Relaxed structures: Mg2Zn5O7

Hydrostatic pressure was applied to Mg2Zn5O7. The atoms and the lattice relaxed at each pressure.

Mg2Zn5O7 (R3m), relaxed in LDA (CP2K):
{"group": "R3m", "cell": {"a": 3.204, "c": 54.715}, "sites": [["Mg", "3a", 0, 0, 0.143], ["Mg", "3a", 0, 0, 0.8577], ["O", "3a", 0, 0, 0.1069], ["O", "3a", 0, 0, 0.2501], ["O", "3a", 0, 0, 0.3925], ["O", "3a", 0, 0, 0.5358], ["O", "3a", 0, 0, 0.6784], ["O", "3a", 0, 0, 0.8217], ["O", "3a", 0, 0, 0.9642], ["Zn", "3a", 0, 0, 0.2858], ["Zn", "3a", 0, 0, 0.4282], ["Zn", "3a", 0, 0, 0.5715], ["Zn", "3a", 0, 0, 0.7141], ["Zn", "3a", 0, 0, 0]]}

Mg2Zn5O7 (R3m), at 4 GPa, relaxed in r2SCAN (VASP):
{"group": "R3m", "cell": {"a": 3.198, "c": 54.743}, "sites": [["Mg", "3a", 0, 0, 0.1432], ["Mg", "3a", 0, 0, 0.8574], ["O", "3a", 0, 0, 0.1076], ["O", "3a", 0, 0, 0.2497], ["O", "3a", 0, 0, 0.393], ["O", "3a", 0, 0, 0.5352], ["O", "3a", 0, 0, 0.6786], ["O", "3a", 0, 0, 0.8216], ["O", "3a", 0, 0, 0.9641], ["Zn", "3a", 0, 0, 0.2855], ["Zn", "3a", 0, 0, 0.4287], ["Zn", "3a", 0, 0, 0.571], ["Zn", "3a", 0, 0, 0.7144], ["Zn", "3a", 0, 0, 0.9999]]}

Mg2Zn5O7 (R3m), at 4 GPa, relaxed in PBEsol (Quantum ESPRESSO):
{"group": "R3m", "cell": {"a": 3.195, "c": 54.628}, "sites": [["Mg", "3a", 0, 0, 0.1425], ["Mg", "3a", 0, 0, 0.8569], ["O", "3a", 0, 0, 0.0358], ["O", "3a", 0, 0, 0.1783], ["O", "3a", 0, 0, 0.3215], ["O", "3a", 0, 0, 0.4646], ["O", "3a", 0, 0, 0.6072], ["O", "3a", 0, 0, 0.7501], ["O", "3a", 0, 0, 0.8927], ["Zn", "3a", 0, 0, 0], ["Zn", "3a", 0, 0, 0.2857], ["Zn", "3a", 0, 0, 0.4288], ["Zn", "3a", 0, 0, 0.5715], ["Zn", "3a", 0, 0, 0.7143]]}

Mg2Zn5O7 (R3m), at 4 GPa, relaxed in LDA (CP2K):
{"group": "R3m", "cell": {"a": 3.177, "c": 54.236}, "sites": [["Mg", "3a", 0, 0, 0.1431], ["Mg", "3a", 0, 0, 0.8577], ["O", "3a", 0, 0, 0.107], ["O", "3a", 0, 0, 0.25], ["O", "3a", 0, 0, 0.3926], ["O", "3a", 0, 0, 0.5357], ["O", "3a", 0, 0, 0.6784], ["O", "3a", 0, 0, 0.8217], ["O", "3a", 0, 0, 0.9642], ["Zn", "3a", 0, 0, 0.2858], ["Zn", "3a", 0, 0, 0.4283], ["Zn", "3a", 0, 0, 0.5714], ["Zn", "3a", 0, 0, 0.7142], ["Zn", "3a", 0, 0, 0]]}

Mg2Zn5O7 (R3m), at 8 GPa, relaxed in r2SCAN (VASP):
{"group": "R3m", "cell": {"a": 3.174, "c": 54.316}, "sites": [["Mg", "3a", 0, 0, 0.1427], ["Mg", "3a", 0, 0, 0.8568], ["O", "3a", 0, 0, 0.0358], ["O", "3a", 0, 0, 0.1784], ["O", "3a", 0, 0, 0.3214], ["O", "3a", 0, 0, 0.4649], ["O", "3a", 0, 0, 0.6071], ["O", "3a", 0, 0, 0.7502], ["O", "3a", 0, 0, 0.8924], ["Zn", "3a", 0, 0, 0.2856], ["Zn", "3a", 0, 0, 0.429], ["Zn", "3a", 0, 0, 0.5713], ["Zn", "3a", 0, 0, 0.7144], ["Zn", "3a", 0, 0, 0]]}

Mg2Zn5O7 (R3m), at 8 GPa, relaxed in PBEsol (Quantum ESPRESSO):
{"group": "R3m", "cell": {"a": 3.17, "c": 54.178}, "sites": [["Mg", "3a", 0, 0, 0.1425], ["Mg", "3a", 0, 0, 0.8569], ["O", "3a", 0, 0, 0.0358], ["O", "3a", 0, 0, 0.1783], ["O", "3a", 0, 0, 0.3215], ["O", "3a", 0, 0, 0.4647], ["O", "3a", 0, 0, 0.6072], ["O", "3a", 0, 0, 0.7502], ["O", "3a", 0, 0, 0.8926], ["Zn", "3a", 0, 0, 0], ["Zn", "3a", 0, 0, 0.2857], ["Zn", "3a", 0, 0, 0.4289], ["Zn", "3a", 0, 0, 0.5714], ["Zn", "3a", 0, 0, 0.7144]]}

Mg2Zn5O7 (R3m), at 8 GPa, relaxed in LDA (CP2K):
{"group": "R3m", "cell": {"a": 3.153, "c": 53.81}, "sites": [["Mg", "3a", 0, 0, 0.1423], ["Mg", "3a", 0, 0, 0.8569], ["O", "3a", 0, 0, 0.0358], ["O", "3a", 0, 0, 0.1783], ["O", "3a", 0, 0, 0.3216], ["O", "3a", 0, 0, 0.4644], ["O", "3a", 0, 0, 0.6074], ["O", "3a", 0, 0, 0.75], ["O", "3a", 0, 0, 0.893], ["Zn", "3a", 0, 0, 0.2858], ["Zn", "3a", 0, 0, 0.4286], ["Zn", "3a", 0, 0, 0.5716], ["Zn", "3a", 0, 0, 0.7142], ["Zn", "3a", 0, 0, 0]]}

Mg2Zn5O7 (R3m), at 12 GPa, relaxed in r2SCAN (VASP):
{"group": "R3m", "cell": {"a": 3.151, "c": 53.933}, "sites": [["Mg", "3a", 0, 0, 0.1432], ["Mg", "3a", 0, 0, 0.8573], ["O", "3a", 0, 0, 0.1077], ["O", "3a", 0, 0, 0.2497], ["O", "3a", 0, 0, 0.393], ["O", "3a", 0, 0, 0.535], ["O", "3a", 0, 0, 0.6786], ["O", "3a", 0, 0, 0.8216], ["O", "3a", 0, 0, 0.9642], ["Zn", "3a", 0, 0, 0], ["Zn", "3a", 0, 0, 0.2856], ["Zn", "3a", 0, 0, 0.4288], ["Zn", "3a", 0, 0, 0.5708], ["Zn", "3a", 0, 0, 0.7144]]}

Mg2Zn5O7 (R3m), at 12 GPa, relaxed in PBEsol (Quantum ESPRESSO):
{"group": "R3m", "cell": {"a": 3.146, "c": 53.768}, "sites": [["Mg", "3a", 0, 0, 0.1432], ["Mg", "3a", 0, 0, 0.8575], ["O", "3a", 0, 0, 0.1075], ["O", "3a", 0, 0, 0.2498], ["O", "3a", 0, 0, 0.3929], ["O", "3a", 0, 0, 0.5352], ["O", "3a", 0, 0, 0.6785], ["O", "3a", 0, 0, 0.8216], ["O", "3a", 0, 0, 0.9642], ["Zn", "3a", 0, 0, 0], ["Zn", "3a", 0, 0, 0.2856], ["Zn", "3a", 0, 0, 0.4287], ["Zn", "3a", 0, 0, 0.571], ["Zn", "3a", 0, 0, 0.7144]]}

Mg2Zn5O7 (R3m), at 12 GPa, relaxed in LDA (CP2K):
{"group": "R3m", "cell": {"a": 3.131, "c": 53.416}, "sites": [["Mg", "3a", 0, 0, 0.1431], ["Mg", "3a", 0, 0, 0.8576], ["O", "3a", 0, 0, 0.1071], ["O", "3a", 0, 0, 0.2499], ["O", "3a", 0, 0, 0.3927], ["O", "3a", 0, 0, 0.5355], ["O", "3a", 0, 0, 0.6784], ["O", "3a", 0, 0, 0.8217], ["O", "3a", 0, 0, 0.9642], ["Zn", "3a", 0, 0, 0], ["Zn", "3a", 0, 0, 0.2858], ["Zn", "3a", 0, 0, 0.4284], ["Zn", "3a", 0, 0, 0.5713], ["Zn", "3a", 0, 0, 0.7143]]}

Mg2Zn5O7 (R3m), at 16 GPa, relaxed in r2SCAN (VASP):
{"group": "R3m", "cell": {"a": 3.13, "c": 53.573}, "sites": [["Mg", "3a", 0, 0, 0.1433], ["Mg", "3a", 0, 0, 0.8572], ["O", "3a", 0, 0, 0.1077], ["O", "3a", 0, 0, 0.2497], ["O", "3a", 0, 0, 0.393], ["O", "3a", 0, 0, 0.5349], ["O", "3a", 0, 0, 0.6786], ["O", "3a", 0, 0, 0.8216], ["O", "3a", 0, 0, 0.9642], ["Zn", "3a", 0, 0, 0], ["Zn", "3a", 0, 0, 0.2856], ["Zn", "3a", 0, 0, 0.4288], ["Zn", "3a", 0, 0, 0.5708], ["Zn", "3a", 0, 0, 0.7144]]}

Mg2Zn5O7 (R3m), at 16 GPa, relaxed in PBEsol (Quantum ESPRESSO):
{"group": "R3m", "cell": {"a": 3.125, "c": 53.389}, "sites": [["Mg", "3a", 0, 0, 0.1432], ["Mg", "3a", 0, 0, 0.8574], ["O", "3a", 0, 0, 0.1075], ["O", "3a", 0, 0, 0.2497], ["O", "3a", 0, 0, 0.3929], ["O", "3a", 0, 0, 0.5351], ["O", "3a", 0, 0, 0.6785], ["O", "3a", 0, 0, 0.8216], ["O", "3a", 0, 0, 0.9641], ["Zn", "3a", 0, 0, 0.2856], ["Zn", "3a", 0, 0, 0.4287], ["Zn", "3a", 0, 0, 0.571], ["Zn", "3a", 0, 0, 0.7144], ["Zn", "3a", 0, 0, 0]]}

Mg2Zn5O7 (R3m), at 16 GPa, relaxed in LDA (CP2K):
{"group": "R3m", "cell": {"a": 3.111, "c": 53.054}, "sites": [["Mg", "3a", 0, 0, 0.1424], ["Mg", "3a", 0, 0, 0.8569], ["O", "3a", 0, 0, 0.0358], ["O", "3a", 0, 0, 0.1783], ["O", "3a", 0, 0, 0.3216], ["O", "3a", 0, 0, 0.4646], ["O", "3a", 0, 0, 0.6073], ["O", "3a", 0, 0, 0.7501], ["O", "3a", 0, 0, 0.8928], ["Zn", "3a", 0, 0, 0.2857], ["Zn", "3a", 0, 0, 0.4287], ["Zn", "3a", 0, 0, 0.5715], ["Zn", "3a", 0, 0, 0.7143], ["Zn", "3a", 0, 0, 0]]}
